YCr2Ge (Ama2)

The starting structure is that of YRh2Ge (P63/mmc), with Rh replaced by Cr.

VASP relaxed the atoms and the lattice in PBE, with PBE PAW potentials (Cr_pv, Ge_d, Y_sv), a 520 eV cutoff, Gaussian smearing of 0.1 eV and 6×6×2 k-points along the computed cell's own vectors. The spins are collinear and spin–orbit coupling is left out, so no moment has an orbital part. An atom's moment is the part within a sphere round it, so the atoms' moments needn't add up to the cell's. In a test, such moments on V to Ni lay typically 0.2 to 0.4 μB from measured ordered moments. In a test, a search of spin orders like the one below ended with antiparallel spins for three in four known antiferromagnets, and with parallel ones for seven in eight ferromagnets.

Computing times, on virtual CPUs of a shared Intel Xeon server
Method | k-points | Work | Runs | Total CPU time
PBE (VASP) | 6×6×2 | 1 cell of 24 atoms, relaxed | 7 | 35 h
A total includes any relaxation, mostly from another method's geometry, and further runs for band edges, spin states, other properties or references, whose cells and meshes can differ.

The PBE formation energy is against the pure elements, each relaxed by the same method, and has no fitted corrections. In a test on known compounds, such values lay typically 0.05 eV per atom from measured enthalpies, and over 0.18 in one case of ten. It doesn't show whether the crystal is stable against other compounds.

The crystal is orthorhombic (Ama2). Its 24-atom cell in POSCAR format:
YCr2Ge
1.0
5.2525 0.0019 0
-2.6246 4.5497 0
0 0 16.8635
Cr Ge Y
12 6 6
Direct
0.3535 0.1753 0.6282
0.6526 0.8265 0.3709
0.8246 0.1669 0.6278
0.6526 0.8265 0.1291
0.1669 0.8246 0.3722
0.3535 0.1753 0.8718
0.8265 0.6526 0.6291
0.1669 0.8246 0.1278
0.1753 0.3535 0.3718
0.8246 0.1669 0.8722
0.1753 0.3535 0.1282
0.8265 0.6526 0.8709
0.0066 0.0046 0.75
0.0046 0.0066 0.25
0.665 0.3238 0.75
0.3238 0.665 0.25
0.0045 0.0045 0.5
0.0045 0.0045 0
0.665 0.3321 0.0377
0.3321 0.665 0.9623
0.3321 0.665 0.5377
0.665 0.3321 0.4623
0.6638 0.3342 0.25
0.3342 0.6638 0.75

Spin moments in μB, in the same order of atoms:
PBE: −0.62 −1.81 −1.37 1.80 1.36 0.64 1.80 −1.37 0.65 1.36 −0.61 −1.81 0.00 0.00 0.00 0.00 0.00 0.00 0.00 0.00 0.00 0.00 0.00 0.00

Property | Method and value
Net spin moment of the 24-atom cell | PBE gives 0.02 μB
Formation energy | PBE gives −0.060 eV/atom
Volume | PBE gives 16.80 Å³ per atom

In PBE the state given has antiparallel spins that cancel, and no gap or one of under 0.1 eV. Its spins started with sizes of 3 μB on Cr. The crystal was first relaxed from a start with parallel spins, and two other patterns of signs were then tried at that geometry. The lower lay 9 meV per atom of Cr below the first state, so it was relaxed in its turn and is the one given. The first had no atom with a moment of 0.1 μB or more, with a net moment of 0.01 μB for this cell. So small a difference leaves the true order open. The relaxation kept the symmetry of the atoms and their starting spins. Any distortions of under 0.02 Å were then averaged out. The crystal started in the space group P63/mmc and ended in Ama2. That change may belong to this one state at 0 K, and need not be seen in a sample.